Relaxed structures: La3Pd2Ni7

In La3Pd2Ni7, one Pd atom in 6 was replaced by Co or Au. All runs used one cell of 36 atoms, in which the atoms and the lattice relaxed.

La3Pd2Ni7 (C2/m), relaxed in r2SCAN:
{"group": "C2/m", "cell": {"a": 8.828, "b": 5.095, "c": 8.995, "beta": 109.07}, "sites": [["La", "2a", 0, 0, 0], ["La", "4i", 0.1379, 0, 0.4135], ["Ni", "2d", 0, 0.5, 0.5], ["Ni", "4i", 0.0844, 0.5, 0.2564], ["Ni", "8j", 0.1639, 0.2515, 0.7435], ["Pd", "4i", 0.1678, 0.5, 0.0035]]}

La3Pd2Ni7 (C2/m), relaxed in PBEsol:
{"group": "C2/m", "cell": {"a": 8.76, "b": 5.057, "c": 8.896, "beta": 109.15}, "sites": [["La", "2a", 0, 0, 0], ["La", "4i", 0.1382, 0, 0.4146], ["Ni", "2d", 0, 0.5, 0.5], ["Ni", "4i", 0.0849, 0.5, 0.2568], ["Ni", "8j", 0.164, 0.251, 0.7431], ["Pd", "4i", 0.1676, 0.5, 0.003]]}

La3Pd2Ni7 (C2/m), relaxed in HSE06:
{"group": "C2/m", "cell": {"a": 8.813, "b": 5.086, "c": 9.041, "beta": 108.94}, "sites": [["La", "2a", 0, 0, 0], ["La", "4i", 0.1366, 0, 0.4099], ["Ni", "2d", 0, 0.5, 0.5], ["Ni", "4i", 0.0855, 0.5, 0.2577], ["Ni", "8j", 0.1639, 0.2505, 0.7423], ["Pd", "4i", 0.1676, 0.5, 0.003]]}

La3Pd2Ni7 (C2/m), relaxed in HSE12:
{"group": "C2/m", "cell": {"a": 8.796, "b": 5.077, "c": 9.049, "beta": 108.88}, "sites": [["La", "2a", 0, 0, 0], ["La", "4i", 0.1362, 0, 0.4086], ["Ni", "2d", 0, 0.5, 0.5], ["Ni", "4i", 0.0856, 0.5, 0.2579], ["Ni", "8j", 0.1639, 0.2504, 0.742], ["Pd", "4i", 0.1676, 0.5, 0.0029]]}

Co substituting for Pd in La3Pd2Ni7 (C2/m), 1 in 6, spin-polarized, relaxed in r2SCAN:
36
Lattice="-7.6403 -4.4111 0.0006 -0.0011 -8.8203 0.0003 2.5463 1.4701 8.4696" pbc="T T T"
La -5.126 -8.802 0.018
Pd -2.548 -7.422 0.024
La -7.609 -4.393 0.019
La -2.547 -4.447 0.018
Pd -5.031 -2.905 0.024
Pd -0.063 -2.905 0.023
Ni -2.545 -8.862 2.124
Ni -3.78 -2.182 2.12
Ni -1.308 -2.183 2.124
Ni -6.364 -11.022 2.17
Ni -6.372 -6.609 2.17
Ni -3.827 -6.621 2.168
Ni -1.27 -6.622 2.169
Ni -5.088 -4.41 2.17
Ni -0.008 -4.413 2.168
La -5.095 -8.821 3.504
La -2.548 -4.411 3.504
La 0.002 0.001 3.507
Ni -5.101 -5.877 4.239
Ni -0.001 -5.889 4.239
Ni -2.539 -1.466 4.233
La -2.55 -7.352 4.969
La -5.089 -2.938 4.97
La -0.003 -2.942 4.969
Ni -3.805 -9.552 6.302
Ni -0.001 -7.362 6.347
Ni -5.106 -7.34 6.302
Ni -1.27 -5.162 6.302
Ni 1.267 -5.161 6.302
Ni -3.837 -5.143 6.303
Ni -2.536 -2.928 6.301
Ni -1.265 -0.73 6.347
Ni 1.263 -0.729 6.346
Pd -5.094 -8.823 8.444
Pd -2.549 -4.409 8.444
Co 0 0 8.382

Co substituting for Pd in La3Pd2Ni7 (C2/m), 1 in 6, spin-polarized, relaxed in PBEsol:
36
Lattice="-7.5685 -4.3697 0.0004 0 -8.7393 0.0002 2.5225 1.4564 8.3688" pbc="T T T"
La -5.004 -8.76 0.001
Pd -7.553 -7.292 0.026
Pd -2.523 -7.265 0.025
La -2.52 -4.323 0.001
Pd -5.057 -2.92 0.021
La -0.043 -0.025 0.015
Ni -2.519 -8.774 2.067
Ni -3.751 -2.166 2.064
Ni -1.29 -2.164 2.066
Ni -6.307 -10.925 2.158
Ni -3.793 -6.554 2.155
Ni -1.257 -6.561 2.157
Ni -6.311 -6.547 2.157
Ni -5.047 -4.369 2.158
Ni -0.004 -4.377 2.155
La -5.04 -8.744 3.463
La -2.524 -4.362 3.463
La -0.006 -0.003 3.496
Ni -5.058 -5.819 4.198
Ni 0 -5.84 4.197
Ni -2.512 -1.45 4.158
La -2.527 -7.278 4.899
La -5.044 -2.912 4.906
La 0.002 -2.919 4.899
Ni -3.772 -9.464 6.211
Ni -5.053 -7.278 6.221
Ni -3.793 -5.093 6.221
Ni -1.26 -5.106 6.22
Ni 1.261 -5.108 6.221
Ni -2.514 -2.904 6.211
Ni -0.001 -7.3 6.299
Ni -1.249 -0.721 6.288
Ni 1.246 -0.721 6.299
Pd -5.041 -8.745 8.347
Pd -2.525 -4.363 8.346
Co -0.008 -0.005 8.307

Au substituting for Pd in La3Pd2Ni7 (C2/m), 1 in 6, relaxed in r2SCAN:
36
Lattice="-7.673 -4.43 0.0023 -0.0007 -8.8588 0.0012 2.5557 1.4756 8.4876" pbc="T T T"
La -5.185 -8.819 0.007
Pd -2.558 -7.416 0.025
La -2.558 -4.509 0.006
Pd -5.086 -2.936 0.027
Pd -0.029 -2.937 0.024
Ni -6.403 -11.069 2.181
Ni -2.561 -8.864 2.189
Ni -6.388 -6.641 2.18
Ni -3.843 -6.643 2.182
Ni -1.273 -6.64 2.179
Ni -5.115 -4.439 2.18
Ni -0.002 -4.435 2.181
Ni -3.835 -2.214 2.19
Ni -1.285 -2.214 2.188
La -5.119 -8.859 3.518
La -2.559 -4.432 3.517
La 0 0 3.5
Ni -5.119 -5.906 4.245
Ni -0.002 -5.909 4.244
Ni -2.556 -1.476 4.257
La -2.561 -7.384 4.977
La -5.112 -2.952 4.974
La -0.003 -2.955 4.976
Ni -3.831 -9.6 6.315
Ni -5.118 -7.374 6.313
Ni -0.001 -7.366 6.295
Ni -3.845 -5.173 6.312
Ni -1.273 -5.174 6.312
Ni 1.27 -5.173 6.311
Ni -2.557 -2.946 6.314
Ni -1.294 -0.747 6.299
Ni 1.292 -0.746 6.294
Pd -5.119 -8.86 8.466
Pd -2.56 -4.432 8.465
La -5.048 -2.914 8.485
Au -0.001 -0.001 8.465

Au substituting for Pd in La3Pd2Ni7 (C2/m), 1 in 6, relaxed in PBEsol:
36
Lattice="-7.6125 -4.3951 0.0016 -0.0005 -8.7892 0.0008 2.5361 1.4642 8.3941" pbc="T T T"
La -5.139 -8.753 0.006
Pd -2.538 -7.355 0.02
La -2.538 -4.468 0.005
Pd -5.048 -2.914 0.021
Pd -0.026 -2.915 0.019
Ni -6.348 -10.983 2.159
Ni -2.54 -8.79 2.17
Ni -6.341 -6.59 2.158
Ni -3.81 -6.593 2.16
Ni -1.265 -6.59 2.157
Ni -5.074 -4.4 2.158
Ni -0.002 -4.397 2.159
Ni -3.808 -2.199 2.171
Ni -1.271 -2.199 2.169
La -5.079 -8.789 3.486
La -2.539 -4.398 3.485
La 0.001 0.001 3.469
Ni -5.078 -5.859 4.197
Ni -0.001 -5.862 4.196
Ni -2.536 -1.464 4.209
La -2.541 -7.325 4.915
La -5.071 -2.928 4.912
La -0.003 -2.932 4.914
Ni -3.803 -9.523 6.242
Ni -5.077 -7.319 6.239
Ni 0 -7.312 6.221
Ni -3.812 -5.13 6.239
Ni -1.265 -5.132 6.238
Ni 1.264 -5.13 6.238
Ni -2.536 -2.926 6.241
Ni -1.279 -0.739 6.225
Ni 1.279 -0.738 6.22
Pd -5.078 -8.79 8.376
Pd -2.54 -4.397 8.375
La -5.012 -2.894 8.391
Au 0 0 8.377

Au substituting for Pd in La3Pd2Ni7 (C2/m), 1 in 6, relaxed in HSE06:
36
Lattice="-7.6618 -4.4236 0.004 -0.0015 -8.8446 0.002 2.5506 1.4726 8.5324" pbc="T T T"
La -5.188 -8.8 0.01
Pd -2.556 -7.413 0.019
La -2.555 -4.514 0.008
Pd -5.07 -2.927 0.022
Pd -0.037 -2.928 0.017
Ni -6.388 -11.057 2.206
Ni -2.557 -8.846 2.212
Ni -6.386 -6.634 2.203
Ni -3.831 -6.637 2.207
Ni -1.278 -6.634 2.201
Ni -5.109 -4.425 2.203
Ni -0.003 -4.42 2.205
Ni -3.833 -2.213 2.214
Ni -1.279 -2.212 2.21
La -5.113 -8.845 3.508
La -2.556 -4.427 3.506
La -0.001 0 3.485
Ni -5.113 -5.897 4.268
Ni -0.003 -5.901 4.266
Ni -2.552 -1.473 4.284
La -2.558 -7.375 5.037
La -5.105 -2.947 5.031
La -0.005 -2.948 5.035
Ni -3.834 -9.583 6.341
Ni -5.111 -7.37 6.336
Ni -0.003 -7.365 6.318
Ni -3.836 -5.163 6.335
Ni -1.278 -5.162 6.334
Ni 1.271 -5.161 6.333
Ni -2.556 -2.95 6.339
Ni -1.285 -0.742 6.326
Ni 1.281 -0.741 6.316
Pd -5.114 -8.847 8.521
Pd -2.559 -4.426 8.519
La -5.032 -2.905 8.529
Au -0.002 -0.001 8.515

Au substituting for Pd in La3Pd2Ni7 (C2/m), 1 in 6, relaxed in HSE12:
36
Lattice="-7.6488 -4.4161 0.0047 -0.0015 -8.8295 0.0024 2.5457 1.4698 8.5388" pbc="T T T"
La -5.183 -8.783 0.012
Pd -2.551 -7.403 0.017
La -2.551 -4.511 0.01
Pd -5.058 -2.92 0.021
Pd -0.04 -2.921 0.015
Ni -6.376 -11.039 2.21
Ni -2.553 -8.831 2.217
Ni -6.376 -6.624 2.208
Ni -3.823 -6.627 2.212
Ni -1.277 -6.624 2.206
Ni -5.101 -4.416 2.208
Ni -0.003 -4.411 2.21
Ni -3.827 -2.209 2.219
Ni -1.277 -2.209 2.214
La -5.105 -8.829 3.502
La -2.551 -4.42 3.499
La -0.001 -0.001 3.476
Ni -5.105 -5.887 4.271
Ni -0.003 -5.891 4.269
Ni -2.548 -1.471 4.289
La -5.096 -2.942 5.045
La -2.553 -7.364 5.053
La -0.006 -2.943 5.051
Ni -3.829 -9.567 6.345
Ni -5.102 -7.358 6.339
Ni -0.003 -7.354 6.32
Ni -3.829 -5.154 6.338
Ni -1.276 -5.153 6.336
Ni 1.269 -5.152 6.335
Ni -2.552 -2.946 6.343
Ni -1.282 -0.74 6.329
Ni 1.277 -0.739 6.318
Pd -5.107 -8.832 8.529
Pd -2.555 -4.42 8.527
La -5.02 -2.898 8.534
Au -0.002 -0.001 8.522
